NbW2Mo8 (C2/m)

The starting structure is a calculated one from the Alexandria database (agm005850112).

Method
Our DFT code relaxed the cell in r2SCAN, with our DFT code's soft PAW datasets, plane waves to 500 eV, Gaussian smearing of 0.1 eV. That geometry also served for the hybrid HSE06 (our DFT code). A copy was also relaxed with PBEsol (our DFT code) and the machine-learned potential PET-OMat-S.

Computing times, on virtual CPUs of a shared AMD EPYC server
Method | k-points | One run
r2SCAN (our DFT code) | 7×7×5 | 81 s on 1 CPU
r2SCAN (VASP) | 7×7×5 | not given
PBEsol (our DFT code) | 7×7×5 | 63 s on 1 CPU
r2SCAN (our DFT code, second run) | 7×7×5 | 58 s on 1 CPU
HSE06 (our DFT code) | 7×7×5 | 63 s on 8 CPUs
PET-OMat-S | n/a | under 1 s on 1 CPU
One run is the wall time to compute the 11-atom cell from scratch, at fixed geometry with those k-points, plus any analysis of its bands, orbitals and charges, which differs between methods.

HSE06 tends to make a metal's bands too wide and its moments too large, so a GGA is often nearer to measurement. The density of states is a broadened average over interpolated bands, and can be 20% or more from the value at the Fermi level itself.

Structure
The crystal is monoclinic (C2/m). Its primitive cell in extended XYZ format, in Å:
11
Lattice="6.5276 -2.2375 0.0134 6.5276 2.2375 0.0134 -3.4557 0 5.969" pbc="T T T"
Nb 0 0 0
Mo -0.387 0 2.722
Mo 9.987 0 3.274
Mo -0.749 0 5.422
Mo 10.349 0 0.573
Mo 1.903 0 4.886
Mo 7.697 0 1.11
Mo 4.99 0 1.65
Mo 4.61 0 4.345
W 2.296 0 2.179
W 7.303 0 3.817

Properties
Property | r2SCAN | HSE06 | PBEsol | PET-OMat-S
Formation energy (eV/atom) | −0.039 | n/a | −0.040 | −0.037
Volume per atom (Å³) | 15.87 | n/a | 15.56 | 16.06
Bulk modulus (GPa) | n/a | n/a | 280 | 250
Density of states within 0.4 eV of E_F (states/eV per atom) | 0.52 | 0.41 | 0.57 | n/a
Shear modulus (GPa) | n/a | n/a | 131 | 113
Debye temperature from elasticity (K) | n/a | n/a | 442 | 413
Highest phonon at Γ (cm⁻¹) | n/a | n/a | 259 | 252

It has no band gap in r2SCAN, and the states at the Fermi level are mainly Mo d. It has none in HSE06 either.

Stability
At 0 K, PBEsol finds no imaginary vibration at the zone centre.